Relaxed structures: Cs2TlMnCl6

One point defect at a time was put into Cs2TlMnCl6: Cl vacancy; Mn vacancy; Tl-on-Cs antisite. The perfect cell has 40 atoms. Its lattice was held, and the atoms relaxed.

Cs2TlMnCl6 (Fm-3m), spin-polarized, relaxed in r2SCAN+rVV10:
{"group": "Fm-3m", "cell": {"a": 10.579}, "sites": [["Cl", "24e", 0, 0, 0.272], ["Cs", "8c", 0.25, 0.25, 0.25], ["Mn", "4b", 0, 0, 0.5], ["Tl", "4a", 0, 0, 0]]}

A neutral Cl vacancy in Cs2TlMnCl6 (Fm-3m), 40-atom cell, spin-polarized, relaxed in r2SCAN:
{"group": "P4mm", "cell": {"a": 10.69, "c": 10.69}, "sites": [["Cl", "1a", 0, 0, 0.2696], ["Cl", "1a", 0, 0, 0.7309], ["Cl", "1b", 0.5, 0.5, 0.748], ["Cl", "2c", 0, 0.5, 0.2265], ["Cl", "2c", 0, 0.5, 0.7739], ["Cl", "4e", 0, 0.2265, 0.5008], ["Cl", "4e", 0, 0.2689, 0.999], ["Cl", "4f", 0.2261, 0.5, 0.0024], ["Cl", "4f", 0.2799, 0.5, 0.4803], ["Cs", "4d", 0.2392, 0.2392, 0.2471], ["Cs", "4d", 0.2485, 0.2485, 0.7527], ["Mn", "1a", 0, 0, 0.5014], ["Mn", "1b", 0.5, 0.5, 0.5217], ["Mn", "2c", 0, 0.5, 0.0002], ["Tl", "1a", 0, 0, 0.9976], ["Tl", "1b", 0.5, 0.5, 0.0262], ["Tl", "2c", 0, 0.5, 0.4995]]}

A neutral Cl vacancy in Cs2TlMnCl6 (Fm-3m), 40-atom cell, spin-polarized, relaxed in PBEsol:
{"group": "P4mm", "cell": {"a": 10.563, "c": 10.563}, "sites": [["Cl", "1a", 0, 0, 0.2738], ["Cl", "1a", 0, 0, 0.7276], ["Cl", "1b", 0.5, 0.5, 0.7436], ["Cl", "2c", 0, 0.5, 0.2258], ["Cl", "2c", 0, 0.5, 0.7756], ["Cl", "4e", 0, 0.2254, 0.5013], ["Cl", "4e", 0, 0.273, 0.9996], ["Cl", "4f", 0.2258, 0.5, 0.0033], ["Cl", "4f", 0.2815, 0.5, 0.4783], ["Cs", "4d", 0.2387, 0.2387, 0.2475], ["Cs", "4d", 0.2481, 0.2481, 0.7541], ["Mn", "1a", 0, 0, 0.5018], ["Mn", "1b", 0.5, 0.5, 0.5182], ["Mn", "2c", 0, 0.5, 0.0009], ["Tl", "1a", 0, 0, 0.9984], ["Tl", "1b", 0.5, 0.5, 0.0207], ["Tl", "2c", 0, 0.5, 0.5001]]}

A neutral Cl vacancy in Cs2TlMnCl6 (Fm-3m), 40-atom cell, spin-polarized, relaxed in r2SCAN+rVV10:
{"group": "P4mm", "cell": {"a": 10.579, "c": 10.579}, "sites": [["Cl", "1a", 0, 0, 0.2683], ["Cl", "1a", 0, 0, 0.7303], ["Cl", "1b", 0.5, 0.5, 0.7545], ["Cl", "2c", 0, 0.5, 0.2273], ["Cl", "2c", 0, 0.5, 0.7711], ["Cl", "4e", 0, 0.228, 0.4999], ["Cl", "4e", 0, 0.2683, 0.998], ["Cl", "4f", 0.2278, 0.5, 0.0009], ["Cl", "4f", 0.278, 0.5, 0.4813], ["Cs", "4d", 0.2401, 0.2401, 0.2467], ["Cs", "4d", 0.25, 0.25, 0.7512], ["Mn", "1a", 0, 0, 0.5005], ["Mn", "1b", 0.5, 0.5, 0.5265], ["Mn", "2c", 0, 0.5, 0.9991], ["Tl", "1a", 0, 0, 0.9967], ["Tl", "1b", 0.5, 0.5, 0.0425], ["Tl", "2c", 0, 0.5, 0.499]]}

A neutral Mn vacancy in Cs2TlMnCl6 (Fm-3m), 40-atom cell, spin-polarized, relaxed in r2SCAN:
{"group": "Pm-3m", "cell": {"a": 10.69}, "sites": [["Cl", "6e", 0, 0, 0.2793], ["Cl", "6f", 0.2335, 0.5, 0.5], ["Cl", "12h", 0, 0.245, 0.5], ["Cs", "8g", 0.2496, 0.2496, 0.2496], ["Mn", "3d", 0, 0, 0.5], ["Tl", "1a", 0, 0, 0], ["Tl", "3c", 0, 0.5, 0.5]]}

A neutral Mn vacancy in Cs2TlMnCl6 (Fm-3m), 40-atom cell, spin-polarized, relaxed in PBEsol:
{"group": "Pm-3m", "cell": {"a": 10.563}, "sites": [["Cl", "6e", 0, 0, 0.2797], ["Cl", "6f", 0.2388, 0.5, 0.5], ["Cl", "12h", 0, 0.239, 0.5], ["Cs", "8g", 0.2524, 0.2524, 0.2524], ["Mn", "3d", 0, 0, 0.5], ["Tl", "1a", 0, 0, 0], ["Tl", "3c", 0, 0.5, 0.5]]}

A neutral Mn vacancy in Cs2TlMnCl6 (Fm-3m), 40-atom cell, spin-polarized, relaxed in r2SCAN+rVV10:
{"group": "Pm-3m", "cell": {"a": 10.579}, "sites": [["Cl", "6e", 0, 0, 0.2777], ["Cl", "6f", 0.2366, 0.5, 0.5], ["Cl", "12h", 0, 0.2444, 0.5], ["Cs", "8g", 0.25, 0.25, 0.25], ["Mn", "3d", 0, 0, 0.5], ["Tl", "1a", 0, 0, 0], ["Tl", "3c", 0, 0.5, 0.5]]}

A neutral Tl-on-Cs antisite in Cs2TlMnCl6 (Fm-3m), 40-atom cell, spin-polarized, relaxed in r2SCAN:
{"group": "P-43m", "cell": {"a": 10.69}, "sites": [["Cl", "12i", 0.0253, 0.2516, 0.2516], ["Cl", "12i", 0.2534, 0.2534, 0.4783], ["Cs", "1a", 0, 0, 0], ["Cs", "3c", 0, 0.5, 0.5], ["Cs", "3d", 0, 0, 0.5], ["Mn", "4e", 0.2521, 0.2521, 0.2521], ["Tl", "1b", 0.5, 0.5, 0.5], ["Tl", "4e", 0.2492, 0.2492, 0.7508]]}

A neutral Tl-on-Cs antisite in Cs2TlMnCl6 (Fm-3m), 40-atom cell, spin-polarized, relaxed in PBEsol:
{"group": "P-43m", "cell": {"a": 10.563}, "sites": [["Cl", "12i", 0.0273, 0.2519, 0.2519], ["Cl", "12i", 0.2537, 0.2537, 0.4769], ["Cs", "1a", 0, 0, 0], ["Cs", "3c", 0, 0.5, 0.5], ["Cs", "3d", 0, 0, 0.5], ["Mn", "4e", 0.2524, 0.2524, 0.2524], ["Tl", "1b", 0.5, 0.5, 0.5], ["Tl", "4e", 0.2489, 0.2489, 0.7511]]}

A neutral Tl-on-Cs antisite in Cs2TlMnCl6 (Fm-3m), 40-atom cell, spin-polarized, relaxed in r2SCAN+rVV10:
{"group": "P-43m", "cell": {"a": 10.579}, "sites": [["Cl", "12i", 0.0239, 0.2517, 0.2517], ["Cl", "12i", 0.2535, 0.2535, 0.4799], ["Cs", "1a", 0, 0, 0], ["Cs", "3c", 0, 0.5, 0.5], ["Cs", "3d", 0, 0, 0.5], ["Mn", "4e", 0.2523, 0.2523, 0.2523], ["Tl", "1b", 0.5, 0.5, 0.5], ["Tl", "4e", 0.2489, 0.2489, 0.7511]]}
